Relaxed structures: Hf2TaNbC4

Films of Hf2TaNbC4 with (110) faces were cut to different thicknesses. Each has the bulk's composition, and bare surfaces. The in-plane lattice was held at the bulk's, and all atoms relaxed.

The (110) surface of Hf2TaNbC4 (P4/mmm), 4.6 Å film, relaxed in PBE (GPAW):
16
Lattice="9.1079 0 0 0 4.5648 0 0 0 15.2805" pbc="T T F"
C 2.292 0 6.484
C 6.816 0 6.484
C 0 2.282 6.496
Hf 2.275 2.282 6.514
C 4.554 2.282 6.499
Hf 6.833 2.282 6.514
Nb 0 0 6.646
Ta 4.554 0 6.646
Nb 0 2.282 8.635
Ta 4.554 2.282 8.634
C 0 0 8.784
Hf 2.275 0 8.766
C 4.554 0 8.782
Hf 6.833 0 8.766
C 2.292 2.282 8.796
C 6.816 2.282 8.796

The (110) surface of Hf2TaNbC4 (P4/mmm), 6.8 Å film, relaxed in PBE (GPAW):
24
Lattice="9.1079 0 0 0 4.5648 0 0 0 17.5611" pbc="T T F"
C 2.295 0 6.471
C 6.813 0 6.471
C 0 2.282 6.478
Hf 2.277 2.282 6.548
C 4.554 2.282 6.49
Hf 6.831 2.282 6.548
Nb 0 0 6.676
Ta 4.554 0 6.678
C 0 0 8.781
Hf 2.262 0 8.781
C 4.554 0 8.781
Hf 6.846 0 8.781
Nb 0 2.282 8.781
C 2.291 2.282 8.781
Ta 4.554 2.282 8.781
C 6.817 2.282 8.781
Nb 0 0 10.885
Ta 4.554 0 10.883
Hf 2.277 2.282 11.013
Hf 6.831 2.282 11.013
C 2.295 0 11.09
C 6.813 0 11.09
C 0 2.282 11.083
C 4.554 2.282 11.071

The (110) surface of Hf2TaNbC4 (P4/mmm), 9.1 Å film, relaxed in PBE (GPAW):
32
Lattice="9.1079 0 0 0 4.5648 0 0 0 19.8416" pbc="T T F"
C 2.297 0 6.472
C 6.811 0 6.472
C 0 2.282 6.492
Hf 2.278 2.282 6.541
C 4.554 2.282 6.51
Hf 6.83 2.282 6.541
Nb 0 0 6.667
Ta 4.554 0 6.671
C 0 0 8.736
C 2.293 2.282 8.742
C 6.815 2.282 8.742
Hf 2.262 0 8.807
C 4.554 0 8.753
Hf 6.846 0 8.807
Nb 0 2.282 8.833
Ta 4.554 2.282 8.827
Nb 0 0 11.008
Ta 4.554 0 11.014
Hf 2.262 2.282 11.035
Hf 6.846 2.282 11.035
C 2.293 0 11.1
C 6.815 0 11.1
C 0 2.282 11.105
C 4.554 2.282 11.089
Nb 0 2.282 13.174
Ta 4.554 2.282 13.17
C 0 0 13.35
Hf 2.278 0 13.301
C 4.554 0 13.331
Hf 6.83 0 13.301
C 2.297 2.282 13.37
C 6.811 2.282 13.37

The (110) surface of Hf2TaNbC4 (P4/mmm), 11.4 Å film, relaxed in PBE (GPAW):
40
Lattice="9.1079 0 0 0 4.5648 0 0 0 22.1221" pbc="T T F"
C 2.297 0 6.48
C 6.811 0 6.48
C 0 2.282 6.479
Hf 2.277 2.282 6.543
C 4.554 2.282 6.51
Hf 6.831 2.282 6.543
Nb 0 0 6.67
Ta 4.554 0 6.675
C 0 0 8.742
C 2.292 2.282 8.746
C 6.816 2.282 8.746
Hf 2.263 0 8.815
C 4.554 0 8.759
Hf 6.845 0 8.815
Nb 0 2.282 8.834
Ta 4.554 2.282 8.835
Nb 0 0 11.061
C 2.297 0 11.061
Ta 4.554 0 11.061
C 6.811 0 11.061
C 0 2.282 11.061
Hf 2.263 2.282 11.061
C 4.554 2.282 11.061
Hf 6.845 2.282 11.061
Hf 2.263 0 13.307
Hf 6.845 0 13.307
Nb 0 2.282 13.288
Ta 4.554 2.282 13.287
C 0 0 13.38
C 4.554 0 13.363
C 2.292 2.282 13.376
C 6.816 2.282 13.376
Ta 4.554 0 15.447
Nb 0 0 15.452
C 2.297 0 15.642
C 6.811 0 15.642
C 0 2.282 15.643
Hf 2.277 2.282 15.579
C 4.554 2.282 15.612
Hf 6.831 2.282 15.579
